GePSe (C2/m)

GePSe was derived from GeSbSe (C2/m) by replacing Sb by P.

Method
The geometry is from r2SCAN+D3(BJ) (VASP, 500 eV cutoff) under symmetry constraints. Single-point runs followed with the hybrid HSE06+D3(BJ) (VASP). Values from rev-vdW-DF2 (VASP) follow a separate relaxation.

Computing times, on virtual CPUs of a shared Intel Xeon server
Method | k-points | One run
r2SCAN+D3(BJ) (VASP) | 10×10×6 | not given
r2SCAN+D3(BJ) (GPAW) | 10×10×6 | 6 min on 8 CPUs
rev-vdW-DF2 (VASP) | 10×10×6 | not given
HSE06+D3(BJ) (VASP) | 6×6×3 | not given
One run is the wall time to compute the 6-atom cell from scratch, at fixed geometry with those k-points, plus any analysis of its bands, orbitals and charges, which differs between methods.

The formation energy's elemental references include orthorhombic P.

Structure
Monoclinic, C2/m (No. 12), with a = 11.588 Å, b = 3.708 Å, c = 6.620 Å, β = 95.9°
Ge 4i (0.0472, 0, 0.290)
Se 4i (0.1473, 0, 0.620)
P 4i (0.5878, 0, 0.085)

Ge has 2 P at 2.37 and 2 Se at 2.37 to 2.39 Å.

Properties
Band gap (eV): r2SCAN+D3(BJ) gives 0.64, HSE06+D3(BJ) gives 1.24, rev-vdW-DF2 gives 0.14
Formation energy (eV/atom): r2SCAN+D3(BJ) gives −0.108, rev-vdW-DF2 gives −0.070
Volume per atom (Å³): r2SCAN+D3(BJ) gives 23.58, rev-vdW-DF2 gives 23.46
Harmonic-mean electron mass (m_e): r2SCAN+D3(BJ) gives 0.667
Harmonic-mean hole mass (m_e): r2SCAN+D3(BJ) gives 0.57

In r2SCAN+D3(BJ) the gap is indirect; the valence edge is mainly Se p; the conduction edge is mainly Se p and Ge s.